Relaxed structures: Sc3InS

In Sc3InS, every Sc atom was replaced by Y or Lu. Each began in the structure of Sc3InS, and the atoms and the lattice relaxed within its symmetry.

Sc3InS (Pm-3m), relaxed in optB86b-vdW (VASP):
{"group": "Pm-3m", "cell": {"a": 4.788}, "sites": [["In", "1a", 0, 0, 0], ["S", "1b", 0.5, 0.5, 0.5], ["Sc", "3c", 0, 0.5, 0.5]]}

Sc3InS (Pm-3m), relaxed in LAK (VASP):
{"group": "Pm-3m", "cell": {"a": 4.859}, "sites": [["In", "1a", 0, 0, 0], ["S", "1b", 0.5, 0.5, 0.5], ["Sc", "3c", 0, 0.5, 0.5]]}

Sc3InS (Pm-3m), relaxed in MS-PBEl (VASP):
{"group": "Pm-3m", "cell": {"a": 4.84}, "sites": [["In", "1a", 0, 0, 0], ["S", "1b", 0.5, 0.5, 0.5], ["Sc", "3c", 0, 0.5, 0.5]]}

Y3InS (Pm-3m), unstable to distortion according to a learned potential, relaxed in PBEsol (our DFT code):
{"group": "Pm-3m", "cell": {"a": 5.098}, "sites": [["In", "1a", 0, 0, 0], ["S", "1b", 0.5, 0.5, 0.5], ["Y", "3c", 0, 0.5, 0.5]]}

Y3InS (Pm-3m), unstable to distortion according to a learned potential, relaxed in optB86b-vdW (VASP):
{"group": "Pm-3m", "cell": {"a": 5.127}, "sites": [["In", "1a", 0, 0, 0], ["S", "1b", 0.5, 0.5, 0.5], ["Y", "3c", 0, 0.5, 0.5]]}

Y3InS (Pm-3m), unstable to distortion according to a learned potential, relaxed in LAK (VASP):
{"group": "Pm-3m", "cell": {"a": 5.215}, "sites": [["In", "1a", 0, 0, 0], ["S", "1b", 0.5, 0.5, 0.5], ["Y", "3c", 0, 0.5, 0.5]]}

Y3InS (Pm-3m), unstable to distortion according to a learned potential, relaxed in MS-PBEl (VASP):
{"group": "Pm-3m", "cell": {"a": 5.167}, "sites": [["In", "1a", 0, 0, 0], ["S", "1b", 0.5, 0.5, 0.5], ["Y", "3c", 0, 0.5, 0.5]]}

Lu3InS (Pm-3m), unstable to distortion according to a learned potential, relaxed in PBEsol (our DFT code):
{"group": "Pm-3m", "cell": {"a": 4.943}, "sites": [["In", "1a", 0, 0, 0], ["Lu", "3c", 0, 0.5, 0.5], ["S", "1b", 0.5, 0.5, 0.5]]}

Lu3InS (Pm-3m), unstable to distortion according to a learned potential, relaxed in optB86b-vdW (VASP):
{"group": "Pm-3m", "cell": {"a": 4.976}, "sites": [["In", "1a", 0, 0, 0], ["Lu", "3c", 0, 0.5, 0.5], ["S", "1b", 0.5, 0.5, 0.5]]}

Lu3InS (Pm-3m), unstable to distortion according to a learned potential, relaxed in LAK (VASP):
{"group": "Pm-3m", "cell": {"a": 5.042}, "sites": [["In", "1a", 0, 0, 0], ["Lu", "3c", 0, 0.5, 0.5], ["S", "1b", 0.5, 0.5, 0.5]]}

Lu3InS (Pm-3m), unstable to distortion according to a learned potential, relaxed in MS-PBEl (VASP):
{"group": "Pm-3m", "cell": {"a": 4.97}, "sites": [["In", "1a", 0, 0, 0], ["Lu", "3c", 0, 0.5, 0.5], ["S", "1b", 0.5, 0.5, 0.5]]}

Lu3InS (Pm-3m), held on the lattice of Sc3InS, relaxed in r2SCAN (our DFT code):
{"group": "Pm-3m", "cell": {"a": 4.805}, "sites": [["In", "1a", 0, 0, 0], ["Lu", "3c", 0, 0.5, 0.5], ["S", "1b", 0.5, 0.5, 0.5]]}

Lu3InS (Pm-3m), held on the lattice of Sc3InS, relaxed in PBEsol (our DFT code):
{"group": "Pm-3m", "cell": {"a": 4.758}, "sites": [["In", "1a", 0, 0, 0], ["Lu", "3c", 0, 0.5, 0.5], ["S", "1b", 0.5, 0.5, 0.5]]}

Lu3InS (Pm-3m), held on the lattice of Sc3InS, relaxed in optB86b-vdW (VASP):
{"group": "Pm-3m", "cell": {"a": 4.788}, "sites": [["In", "1a", 0, 0, 0], ["Lu", "3c", 0, 0.5, 0.5], ["S", "1b", 0.5, 0.5, 0.5]]}

Lu3InS (Pm-3m), held on the lattice of Sc3InS, relaxed in LAK (VASP):
{"group": "Pm-3m", "cell": {"a": 4.859}, "sites": [["In", "1a", 0, 0, 0], ["Lu", "3c", 0, 0.5, 0.5], ["S", "1b", 0.5, 0.5, 0.5]]}

Lu3InS (Pm-3m), held on the lattice of Sc3InS, relaxed in MS-PBEl (VASP):
{"group": "Pm-3m", "cell": {"a": 4.84}, "sites": [["In", "1a", 0, 0, 0], ["Lu", "3c", 0, 0.5, 0.5], ["S", "1b", 0.5, 0.5, 0.5]]}
